Relaxed structures: Li2AuSn

Hydrostatic pressure was applied to Li2AuSn. The atoms and the lattice relaxed at each pressure.

Li2AuSn (F-43m), relaxed in PBEsol (GPAW):
{"group": "F-43m", "cell": {"a": 6.451}, "sites": [["Au", "4c", 0.25, 0.25, 0.25], ["Li", "4b", 0, 0, 0.5], ["Li", "4d", 0.25, 0.25, 0.75], ["Sn", "4a", 0, 0, 0]]}

Li2AuSn (F-43m), relaxed in PBEsol+D3(BJ) (VASP):
{"group": "F-43m", "cell": {"a": 6.332}, "sites": [["Au", "4c", 0.25, 0.25, 0.25], ["Li", "4b", 0, 0, 0.5], ["Li", "4d", 0.25, 0.25, 0.75], ["Sn", "4a", 0, 0, 0]]}

Li2AuSn (F-43m), relaxed in SCAN (VASP):
{"group": "F-43m", "cell": {"a": 6.398}, "sites": [["Au", "4c", 0.25, 0.25, 0.25], ["Li", "4b", 0, 0, 0.5], ["Li", "4d", 0.25, 0.25, 0.75], ["Sn", "4a", 0, 0, 0]]}

Li2AuSn (F-43m), relaxed in optB88-vdW (SIESTA):
{"group": "F-43m", "cell": {"a": 6.568}, "sites": [["Au", "4c", 0.25, 0.25, 0.25], ["Li", "4b", 0, 0, 0.5], ["Li", "4d", 0.25, 0.25, 0.75], ["Sn", "4a", 0, 0, 0]]}

Li2AuSn (F-43m), at 1.5 GPa, relaxed in PBEsol (GPAW):
{"group": "F-43m", "cell": {"a": 6.405}, "sites": [["Au", "4c", 0.25, 0.25, 0.25], ["Li", "4b", 0, 0, 0.5], ["Li", "4d", 0.25, 0.25, 0.75], ["Sn", "4a", 0, 0, 0]]}

Li2AuSn (F-43m), at 1.5 GPa, relaxed in PBEsol+D3(BJ) (VASP):
{"group": "F-43m", "cell": {"a": 6.293}, "sites": [["Au", "4c", 0.25, 0.25, 0.25], ["Li", "4b", 0, 0, 0.5], ["Li", "4d", 0.25, 0.25, 0.75], ["Sn", "4a", 0, 0, 0]]}

Li2AuSn (F-43m), at 1.5 GPa, relaxed in SCAN (VASP):
{"group": "F-43m", "cell": {"a": 6.356}, "sites": [["Au", "4c", 0.25, 0.25, 0.25], ["Li", "4b", 0, 0, 0.5], ["Li", "4d", 0.25, 0.25, 0.75], ["Sn", "4a", 0, 0, 0]]}

Li2AuSn (F-43m), at 1.5 GPa, relaxed in optB88-vdW (SIESTA):
{"group": "F-43m", "cell": {"a": 6.516}, "sites": [["Au", "4c", 0.25, 0.25, 0.25], ["Li", "4b", 0, 0, 0.5], ["Li", "4d", 0.25, 0.25, 0.75], ["Sn", "4a", 0, 0, 0]]}

Li2AuSn (F-43m), at 3 GPa, relaxed in PBEsol (GPAW):
{"group": "F-43m", "cell": {"a": 6.364}, "sites": [["Au", "4c", 0.25, 0.25, 0.25], ["Li", "4b", 0, 0, 0.5], ["Li", "4d", 0.25, 0.25, 0.75], ["Sn", "4a", 0, 0, 0]]}

Li2AuSn (F-43m), at 3 GPa, relaxed in PBEsol+D3(BJ) (VASP):
{"group": "F-43m", "cell": {"a": 6.258}, "sites": [["Au", "4c", 0.25, 0.25, 0.25], ["Li", "4b", 0, 0, 0.5], ["Li", "4d", 0.25, 0.25, 0.75], ["Sn", "4a", 0, 0, 0]]}

Li2AuSn (F-43m), at 3 GPa, relaxed in SCAN (VASP):
{"group": "F-43m", "cell": {"a": 6.319}, "sites": [["Au", "4c", 0.25, 0.25, 0.25], ["Li", "4b", 0, 0, 0.5], ["Li", "4d", 0.25, 0.25, 0.75], ["Sn", "4a", 0, 0, 0]]}

Li2AuSn (F-43m), at 3 GPa, relaxed in optB88-vdW (SIESTA):
{"group": "F-43m", "cell": {"a": 6.47}, "sites": [["Au", "4c", 0.25, 0.25, 0.25], ["Li", "4b", 0, 0, 0.5], ["Li", "4d", 0.25, 0.25, 0.75], ["Sn", "4a", 0, 0, 0]]}

Li2AuSn (F-43m), at 4.5 GPa, relaxed in PBEsol (GPAW):
{"group": "F-43m", "cell": {"a": 6.326}, "sites": [["Au", "4c", 0.25, 0.25, 0.25], ["Li", "4b", 0, 0, 0.5], ["Li", "4d", 0.25, 0.25, 0.75], ["Sn", "4a", 0, 0, 0]]}

Li2AuSn (F-43m), at 4.5 GPa, relaxed in PBEsol+D3(BJ) (VASP):
{"group": "F-43m", "cell": {"a": 6.226}, "sites": [["Au", "4c", 0.25, 0.25, 0.25], ["Li", "4b", 0, 0, 0.5], ["Li", "4d", 0.25, 0.25, 0.75], ["Sn", "4a", 0, 0, 0]]}

Li2AuSn (F-43m), at 4.5 GPa, relaxed in SCAN (VASP):
{"group": "F-43m", "cell": {"a": 6.285}, "sites": [["Au", "4c", 0.25, 0.25, 0.25], ["Li", "4b", 0, 0, 0.5], ["Li", "4d", 0.25, 0.25, 0.75], ["Sn", "4a", 0, 0, 0]]}

Li2AuSn (F-43m), at 4.5 GPa, relaxed in optB88-vdW (SIESTA):
{"group": "F-43m", "cell": {"a": 6.429}, "sites": [["Au", "4c", 0.25, 0.25, 0.25], ["Li", "4b", 0, 0, 0.5], ["Li", "4d", 0.25, 0.25, 0.75], ["Sn", "4a", 0, 0, 0]]}

Li2AuSn (F-43m), at 6 GPa, relaxed in PBEsol (GPAW):
{"group": "F-43m", "cell": {"a": 6.291}, "sites": [["Au", "4c", 0.25, 0.25, 0.25], ["Li", "4b", 0, 0, 0.5], ["Li", "4d", 0.25, 0.25, 0.75], ["Sn", "4a", 0, 0, 0]]}

Li2AuSn (F-43m), at 6 GPa, relaxed in PBEsol+D3(BJ) (VASP):
{"group": "F-43m", "cell": {"a": 6.195}, "sites": [["Au", "4c", 0.25, 0.25, 0.25], ["Li", "4b", 0, 0, 0.5], ["Li", "4d", 0.25, 0.25, 0.75], ["Sn", "4a", 0, 0, 0]]}

Li2AuSn (F-43m), at 6 GPa, relaxed in SCAN (VASP):
{"group": "F-43m", "cell": {"a": 6.253}, "sites": [["Au", "4c", 0.25, 0.25, 0.25], ["Li", "4b", 0, 0, 0.5], ["Li", "4d", 0.25, 0.25, 0.75], ["Sn", "4a", 0, 0, 0]]}

Li2AuSn (F-43m), at 6 GPa, relaxed in optB88-vdW (SIESTA):
{"group": "F-43m", "cell": {"a": 6.39}, "sites": [["Au", "4c", 0.25, 0.25, 0.25], ["Li", "4b", 0, 0, 0.5], ["Li", "4d", 0.25, 0.25, 0.75], ["Sn", "4a", 0, 0, 0]]}
